HfTiZrNbO8 (P2)

HfTiZrNbO8 was derived from HfZrO4 (I-4m2; itself made from ZrO2 by substitution) by replacing 50% of the Zr by Ti in an ordered pattern, then replacing Ti by Nb, then replacing 50% of the Hf by Ti in an ordered pattern.

We optimised the atoms and lattice with plane-wave PBE in VASP, keeping the symmetry. For comparison we relaxed it with the machine-learned potential SevenNet-l3i5.

Computing times, on virtual CPUs of a shared server
Method | k-points | One run
PBE (VASP) | 6×5×6 | 3.1 min on 16 CPUs
r2SCAN (VASP) | 6×5×6 | 14 min on 12 CPUs
SevenNet-l3i5 | n/a | under 1 s on 1 CPU
One run is the wall time to compute the 12-atom cell from scratch, at fixed geometry with those k-points, plus any analysis of its bands, orbitals and charges, which differs between methods.

PBE often misses the gap of magnetic compounds like this one. The spins were started parallel, and another order may lie lower.

Formation energy (eV/atom): PBE gives −3.129, SevenNet-l3i5 gives −3.057
Spin moment per atom (μB): PBE gives 0.06
Volume per atom (Å³): PBE gives 13.50, SevenNet-l3i5 gives 13.64
Bulk modulus (GPa): SevenNet-l3i5 gives 166

It has no band gap in PBE, and the states at the Fermi level are mainly Ti d and Nb d.

At 0 K, SevenNet-l3i5 finds no imaginary vibration at the zone centre.

The crystal is monoclinic (P2). Its primitive cell in extended XYZ format, in Å:
12
Lattice="3.9666 3.9666 -0.0064 3.9714 -3.9714 0 -1.979 -1.979 -5.1392" pbc="T T T"
O 3.928 -0.002 -2.119
O 0.052 -0.011 -2.068
O 1.999 1.935 -3.077
O 1.989 -1.941 -3.026
O 1.952 0.015 -0.508
O 5.982 -0.002 -0.449
O 1.972 0.036 -4.637
O 1.989 -3.994 -4.696
Nb 1.963 0.024 -2.573
Zr 2.003 -3.982 -2.57
Ti 0.002 -0.002 0
Hf 3.977 -0.01 -0.003